Crystal record: Lu3H3I2ClBr3 (Cm)

This crystal was modelled from AcHClBr (R3m) by replacing 66.7% of the Cl by I in an ordered pattern, then replacing Ac by Lu.

How was it computed?
Structure relaxed by r2SCAN+D3(BJ) in our DFT code. Relaxed separately: the hybrid HSE06+D3(BJ) (our DFT code) and rVV10 (our DFT code).

Computing times, on virtual CPUs of a shared Intel Xeon server
Method | k-points | One run
r2SCAN+D3(BJ) (our DFT code) | 4×4×4 | 3 min on 2 CPUs
rVV10 (our DFT code) | 4×4×4 | 2.5 min on 2 CPUs
r2SCAN-L (VASP) | 4×4×4 | not given
HISS+SOC (our DFT code) | 2×2×2 | 7.5 min on 4 CPUs
HSE06+D3(BJ) (our DFT code) | 3×3×3 | 3 min on 6 CPUs
One run is the wall time to compute the 12-atom cell from scratch, at fixed geometry with those k-points, plus any analysis of its bands, orbitals and charges, which differs between methods. Semilocal runs correct the energies, forces and stresses of HSE06+D3(BJ) (our DFT code) for a coarse k-mesh, and a single run's time leaves them out.

Spin-orbit coupling is left out of the properties listed below, though the crystal holds I. The formation energy's elemental references include the Br2 molecule and the I2 molecule. HSE06+D3(BJ) (our DFT code): In tests on layered crystals, this functional made a layer's own lattice about 1% too small, and put the layers about 3% too close. The HSE06+D3(BJ) k-mesh is coarse, which can put its gap about 0.05 eV off.

Where are the atoms?
data_Lu3H3I2ClBr3
_symmetry_space_group_name_H-M 'Cm'
_symmetry_Int_Tables_number 8
_cell_length_a 6.506
_cell_length_b 11.266
_cell_length_c 7.642
_cell_angle_alpha 90
_cell_angle_beta 106.23
_cell_angle_gamma 90
loop_
_atom_site_label
_atom_site_fract_x
_atom_site_fract_y
_atom_site_fract_z
H1 0.1722 0.1683 0.0117
H2 0.6669 0 0.0107
I1 0.4086 0.1667 0.7216
Cl1 0.9298 0 0.7856
Br1 0.0886 0.3339 0.2676
Br2 0.0881 0 0.2723
Lu1 0.3399 0.3355 0.0132
Lu2 0.3334 0 0.0133

What does the calculation predict?
Band gap (eV): r2SCAN+D3(BJ) gives 3.81, HSE06+D3(BJ) gives 4.29, rVV10 gives 3.26
Formation energy (eV/atom): r2SCAN+D3(BJ) gives −1.734, HSE06+D3(BJ) gives −1.755, rVV10 gives −1.586
Volume per atom (Å³): r2SCAN+D3(BJ) gives 22.41, HSE06+D3(BJ) gives 21.47, rVV10 gives 22.77
Bulk modulus (GPa): rVV10 gives 30

In r2SCAN+D3(BJ) the gap is indirect; the valence edge is mainly I p, H s and Br p; the conduction edge is mainly Lu d.

What is known of its stability?
At 0 K, r2SCAN+D3(BJ) finds no imaginary vibration at the zone centre.